Relaxed structures: In8PAs7

In In8PAs7, every In atom was replaced by Al or Ga. Each began in the structure of In8PAs7, and the atoms and the lattice relaxed within its symmetry.

In8PAs7 (R3m), relaxed in PBEsol:
{"group": "R3m", "cell": {"a": 4.287, "c": 83.934}, "sites": [["As", "3a", 0, 0, 0.1253], ["As", "3a", 0, 0, 0.3747], ["As", "3a", 0, 0, 0.5006], ["As", "3a", 0, 0, 0.6242], ["As", "3a", 0, 0, 0.75], ["As", "3a", 0, 0, 0.8758], ["As", "3a", 0, 0, 0.9994], ["In", "3a", 0, 0, 0.0939], ["In", "3a", 0, 0, 0.2197], ["In", "3a", 0, 0, 0.3433], ["In", "3a", 0, 0, 0.4692], ["In", "3a", 0, 0, 0.5927], ["In", "3a", 0, 0, 0.7186], ["In", "3a", 0, 0, 0.8444], ["In", "3a", 0, 0, 0.968], ["P", "3a", 0, 0, 0.2501]]}

Al8PAs7 (R3m), relaxed in PBEsol:
{"group": "R3m", "cell": {"a": 3.994, "c": 78.271}, "sites": [["Al", "3a", 0, 0, 0.032], ["Al", "3a", 0, 0, 0.1555], ["Al", "3a", 0, 0, 0.2814], ["Al", "3a", 0, 0, 0.4073], ["Al", "3a", 0, 0, 0.5308], ["Al", "3a", 0, 0, 0.6567], ["Al", "3a", 0, 0, 0.7802], ["Al", "3a", 0, 0, 0.9061], ["As", "3a", 0, 0, 0.0006], ["As", "3a", 0, 0, 0.1242], ["As", "3a", 0, 0, 0.25], ["As", "3a", 0, 0, 0.3759], ["As", "3a", 0, 0, 0.4994], ["As", "3a", 0, 0, 0.6253], ["As", "3a", 0, 0, 0.8747], ["P", "3a", 0, 0, 0.7499]]}

Ga8PAs7 (R3m), relaxed in r2SCAN:
{"group": "R3m", "cell": {"a": 3.988, "c": 78.145}, "sites": [["As", "3a", 0, 0, 0.1253], ["As", "3a", 0, 0, 0.3747], ["As", "3a", 0, 0, 0.5006], ["As", "3a", 0, 0, 0.6242], ["As", "3a", 0, 0, 0.75], ["As", "3a", 0, 0, 0.8758], ["As", "3a", 0, 0, 0.9994], ["Ga", "3a", 0, 0, 0.0939], ["Ga", "3a", 0, 0, 0.2197], ["Ga", "3a", 0, 0, 0.3433], ["Ga", "3a", 0, 0, 0.4692], ["Ga", "3a", 0, 0, 0.5928], ["Ga", "3a", 0, 0, 0.7186], ["Ga", "3a", 0, 0, 0.8444], ["Ga", "3a", 0, 0, 0.9681], ["P", "3a", 0, 0, 0.25]]}

Ga8PAs7 (R3m), relaxed in PBEsol:
{"group": "R3m", "cell": {"a": 3.982, "c": 78.029}, "sites": [["As", "3a", 0, 0, 0.0006], ["As", "3a", 0, 0, 0.1242], ["As", "3a", 0, 0, 0.25], ["As", "3a", 0, 0, 0.3759], ["As", "3a", 0, 0, 0.4994], ["As", "3a", 0, 0, 0.6253], ["As", "3a", 0, 0, 0.8747], ["Ga", "3a", 0, 0, 0.032], ["Ga", "3a", 0, 0, 0.1555], ["Ga", "3a", 0, 0, 0.2814], ["Ga", "3a", 0, 0, 0.4073], ["Ga", "3a", 0, 0, 0.5308], ["Ga", "3a", 0, 0, 0.6567], ["Ga", "3a", 0, 0, 0.7802], ["Ga", "3a", 0, 0, 0.9061], ["P", "3a", 0, 0, 0.75]]}

Ga8PAs7 (R3m), held on the lattice of In8PAs7, relaxed in r2SCAN:
{"group": "R3m", "cell": {"a": 4.302, "c": 84.276}, "sites": [["As", "3a", 0, 0, 0.1254], ["As", "3a", 0, 0, 0.3747], ["As", "3a", 0, 0, 0.5007], ["As", "3a", 0, 0, 0.6242], ["As", "3a", 0, 0, 0.7501], ["As", "3a", 0, 0, 0.8759], ["As", "3a", 0, 0, 0.9994], ["Ga", "3a", 0, 0, 0.0939], ["Ga", "3a", 0, 0, 0.2198], ["Ga", "3a", 0, 0, 0.3433], ["Ga", "3a", 0, 0, 0.4692], ["Ga", "3a", 0, 0, 0.5927], ["Ga", "3a", 0, 0, 0.7186], ["Ga", "3a", 0, 0, 0.8445], ["Ga", "3a", 0, 0, 0.968], ["P", "3a", 0, 0, 0.2497]]}

Ga8PAs7 (R3m), held on the lattice of In8PAs7, relaxed in PBEsol:
{"group": "R3m", "cell": {"a": 4.287, "c": 83.934}, "sites": [["As", "3a", 0, 0, 0.0006], ["As", "3a", 0, 0, 0.1241], ["As", "3a", 0, 0, 0.2499], ["As", "3a", 0, 0, 0.3759], ["As", "3a", 0, 0, 0.4993], ["As", "3a", 0, 0, 0.6253], ["As", "3a", 0, 0, 0.8746], ["Ga", "3a", 0, 0, 0.032], ["Ga", "3a", 0, 0, 0.1555], ["Ga", "3a", 0, 0, 0.2814], ["Ga", "3a", 0, 0, 0.4073], ["Ga", "3a", 0, 0, 0.5308], ["Ga", "3a", 0, 0, 0.6567], ["Ga", "3a", 0, 0, 0.7802], ["Ga", "3a", 0, 0, 0.9061], ["P", "3a", 0, 0, 0.7503]]}
